Computed properties of Ag5Sn3 (C2/m)

Ag5Sn3 was modelled from Ag5Al3 (C2/m) by replacing Al by Ga, then replacing Ga by Sn.

Structure relaxed by r2SCAN in our DFT code. Relaxed separately: the hybrid HSE06 (our DFT code), PBEsol (our DFT code) and the machine-learned potential PET-OMAD-S.

Computing times, on virtual CPUs of a shared Intel Xeon server
Method | k-points | One run
r2SCAN (our DFT code) | 14×14×14 | 6.2 min on 8 CPUs
r2SCAN (VASP) | 14×14×14 | not given
PBEsol (our DFT code) | 14×14×14 | 4.4 min on 4 CPUs
HSE03 (our DFT code) | 11×11×11 | 4.5 min on 16 CPUs
HSE06 (our DFT code) | 11×11×11 | 3.7 min on 16 CPUs
PET-OMAD-S | n/a | under 1 s on 1 CPU
One run is the wall time to compute the 8-atom cell from scratch, at fixed geometry with those k-points, plus any analysis of its bands, orbitals and charges, which differs between methods.

HSE06 tends to make a metal's bands too wide and its moments too large, so a GGA is often nearer to measurement. The density of states is a broadened average over interpolated bands, and can be 20% or more from the value at the Fermi level itself.

The crystal is monoclinic (C2/m). Its primitive cell in extended XYZ format, in Å:
8
Lattice="0 -3.0977 0 -6.6473 1.5489 -0.4045 -0.604 1.5489 -8.0426" pbc="T T T"
Sn -3.626 0 -4.224
Sn -2.917 0 -7.148
Sn -4.334 0 -1.299
Ag 0 0 0
Ag -1.114 -1.549 -4.941
Ag -6.137 1.549 -3.506
Ag -1.66 -1.549 -2.025
Ag -5.591 1.549 -6.422

Property | r2SCAN | HSE06 | PBEsol | PET-OMAD-S
Formation energy (eV/atom) | 0.125 | 0.076 | 0.039 | 0.041
Volume per atom (Å³) | 20.61 | 20.83 | 19.82 | 19.77
Bulk modulus (GPa) | n/a | n/a | n/a | 74
Density of states at E_F (states/eV per atom) | 0.30 | 0.29 | 0.32 | n/a

It has no band gap in r2SCAN. It has none in HSE03 or HSE06 either.

At 0 K, PET-OMAD-S finds no imaginary vibration in a supercell of 64 atoms. In r2SCAN it is unstable against its elements.